Computed properties of Ti6C5N (P-3m1)

Ti6C5N was built from Zr6C5N (P-3m1; itself made from ZrC by substitution) by replacing Zr by Ti.

We optimised the atoms and lattice with plane-wave r2SCAN in VASP, keeping the symmetry. For comparison we relaxed it with PBEsol (VASP) and the machine-learned potential SevenNet-0.

Computing times, on virtual CPUs of a shared server
Method | k-points | Work | Runs | Total CPU time
r2SCAN (VASP) | 11×11×2 | 4 cells of 12 atoms, relaxed | 20 | 2.1 h
PBEsol (VASP) | 11×11×2 | 4 cells of 12 atoms, relaxed | 20 | 50 min
LAK (VASP) | 11×11×2 | 4 cells of 12 atoms, fixed geometry | 12 | 1.7 h
SevenNet-0 | n/a | 4 cells of 12 atoms, relaxed, some with phonons and elastic constants | 152 | 2.1 min
This crystal was computed as one of a series. A total includes any relaxation, mostly from another method's geometry, and further runs for band edges, spin states, other properties or references, whose cells and meshes can differ.

The formation energy's elemental references include diamond-cubic C. The density of states is a broadened average over interpolated bands, and can be 20% or more from the value at the Fermi level itself.

Property | r2SCAN | PBEsol | SevenNet-0
Formation energy (eV/atom) | −1.219 | −1.106 | −1.084
Volume per atom (Å³) | 10.06 | 9.80 | 10.09
Bulk modulus (GPa) | n/a | n/a | 275
Density of states within 0.4 eV of E_F (states/eV per atom) | 0.18 | 0.21 | n/a

It has no band gap in r2SCAN, and the states at the Fermi level are mainly Ti d and C p.

At 0 K, SevenNet-0 finds no imaginary vibration in a supercell of 48 atoms.

The crystal is trigonal, P-3m1 (No. 164), with a = 3.055 Å, c = 14.941 Å. Its sites are C 2d (1/3, 2/3, 0.1639), 2d (2/3, 1/3, 0.3323), 1b (0, 0, 1/2); N 1a (0, 0, 0); Ti 2d (2/3, 1/3, 0.0846), 2c (0, 0, 0.2507), 2d (1/3, 2/3, 0.4169).